Relaxed structures: KIr4O8

The amount of F in KIr4O8 was varied, by putting it in place of one O atom (site 2 of 2) in cells of 26 and 13 atoms. In each cell the atoms and the lattice relaxed.

F substituting for O (site 2 of 2) in KIr4O8 (I4/m), 6.25% F, relaxed in PBE (VASP):
26
Lattice="-0.0005 -0.0012 -6.4209 -4.9927 4.9912 1.6057 5.1024 5.1002 1.6066" pbc="T T T"
K 0.049 0.114 -4.801
O -0.442 3.313 -4.814
Ir 1.508 3.361 -4.815
O -2.975 3.465 -4.811
O 1.52 2.041 -3.208
Ir -1.653 3.519 -3.204
O 1.674 4.571 -3.215
O -1.553 5.497 -3.212
Ir 1.742 6.54 -3.209
F -1.178 8.249 -3.208
O -0.448 3.422 -1.602
Ir 1.522 3.373 -1.604
O -2.99 3.477 -1.609
O 0.537 6.648 -1.593
O 3.071 6.592 -1.605
Ir -1.436 6.695 -1.583
O 1.522 2.044 -0.001
Ir -1.66 3.508 -0.004
O 1.672 4.574 0.006
K -4.899 5.073 -0.012
O -1.753 5.494 0.002
Ir 1.751 6.545 0
O -1.441 8.03 0.001
O 3.074 6.582 1.606
Ir -1.435 6.694 1.584
O 0.535 6.651 1.593

F substituting for O (site 2 of 2) in KIr4O8 (I4/m), 12.5% F, relaxed in PBE (VASP):
13
Lattice="0 0 -3.1975 4.9745 -4.875 -1.5987 -5.2363 -5.1322 1.5987" pbc="T T T"
O 1.319 -7.986 -3.197
O 1.446 -5.455 -3.197
Ir 1.576 -3.487 -3.197
K -0.154 -9.862 -1.599
O -0.661 -6.829 -1.599
Ir 1.29 -6.662 -1.599
O -3.22 -6.604 -1.599
O 2.905 -3.452 -1.599
Ir -1.614 -3.383 -1.599
O 0.359 -3.372 -1.599
Ir -1.884 -6.579 0
O -1.84 -4.59 0
F -1.352 -1.789 0
